Relaxed structures: TiNbAlC

Films of TiNbAlC with (11-20) faces were cut to different thicknesses. Each has the bulk's composition, and bare surfaces. The in-plane lattice was held at the bulk's, and all atoms relaxed.

The (11-20) surface of TiNbAlC (P63mc), 4.6 Å film, relaxed in PBE:
24
Lattice="13.9175 0 0 0 5.3317 0 0 0 16.0783" pbc="T T F"
C 6.9 2.652 6.527
C 13.858 2.679 6.527
Ti 12.751 1.003 6.615
Ti 5.793 4.329 6.615
Al 3.477 0.713 6.655
Nb 8.195 1.062 6.683
Nb 1.236 4.269 6.683
Al 10.436 4.619 6.655
C 6.9 0.012 8.039
Ti 5.75 1.74 8.039
Nb 1.186 1.758 8.039
Al 10.503 1.931 8.039
Al 3.545 3.401 8.039
Nb 8.144 3.574 8.039
Ti 12.709 3.592 8.039
C 13.859 5.32 8.039
Al 3.477 0.713 9.423
Nb 8.195 1.062 9.396
Nb 1.236 4.269 9.396
Al 10.436 4.619 9.423
Ti 12.751 1.003 9.463
Ti 5.793 4.329 9.463
C 6.9 2.652 9.551
C 13.858 2.679 9.551

The (11-20) surface of TiNbAlC (P63mc), 6.2 Å film, relaxed in PBE:
32
Lattice="13.9175 0 0 0 5.3317 0 0 0 17.6175" pbc="T T F"
Nb 8.092 1.001 6.533
Ti 12.811 0.962 6.52
Nb 1.133 4.33 6.533
Ti 5.853 4.369 6.52
C 6.92 2.658 6.561
C 13.879 2.674 6.561
Al 3.492 0.634 6.905
Al 10.451 4.698 6.905
Al 10.461 1.904 7.86
Al 3.502 3.427 7.86
C 6.919 0.009 7.991
C 13.878 5.323 7.991
Nb 1.203 1.769 8.066
Ti 5.771 1.778 8.08
Nb 8.162 3.563 8.066
Ti 12.73 3.554 8.08
Ti 12.73 0.888 9.537
Ti 5.771 4.444 9.537
Nb 8.162 0.897 9.552
C 6.919 2.675 9.627
C 13.878 2.657 9.627
Nb 1.203 4.435 9.552
Al 3.502 0.762 9.758
Al 10.461 4.57 9.758
Al 10.451 2.032 10.713
Al 3.492 3.3 10.713
C 13.879 0.008 11.056
Nb 1.133 1.664 11.084
Ti 5.853 1.703 11.097
Ti 12.811 3.628 11.097
Nb 8.092 3.667 11.084
C 6.92 5.324 11.056

The (11-20) surface of TiNbAlC (P63mc), 7.7 Å film, relaxed in PBE:
40
Lattice="13.9175 0 0 0 5.3317 0 0 0 19.1566" pbc="T T F"
C 6.92 2.655 6.525
C 13.878 2.677 6.525
Nb 8.115 0.992 6.551
Ti 12.784 0.957 6.553
Nb 1.157 4.34 6.551
Ti 5.825 4.375 6.553
Al 3.495 0.687 6.803
Al 10.453 4.645 6.803
C 6.921 0.014 8.008
Nb 1.2 1.77 7.99
Ti 5.771 1.767 8.008
Al 10.456 1.857 7.966
Al 3.497 3.475 7.966
Nb 8.158 3.561 7.99
Ti 12.729 3.564 8.008
C 13.88 5.318 8.008
Nb 8.167 0.9 9.578
Ti 12.753 0.867 9.578
Al 3.499 0.954 9.578
C 6.914 2.68 9.578
C 13.873 2.652 9.578
Nb 1.208 4.432 9.578
Al 10.458 4.378 9.578
Ti 5.794 4.464 9.578
C 6.921 0.014 11.149
Ti 5.771 1.767 11.148
Ti 12.729 3.564 11.148
C 13.88 5.318 11.149
Nb 1.2 1.77 11.167
Al 10.456 1.857 11.191
Al 3.497 3.475 11.191
Nb 8.158 3.561 11.167
Al 3.495 0.687 12.354
Al 10.453 4.645 12.354
Nb 8.115 0.992 12.606
Ti 12.784 0.957 12.604
C 6.92 2.655 12.632
C 13.878 2.677 12.632
Nb 1.157 4.34 12.606
Ti 5.825 4.375 12.604
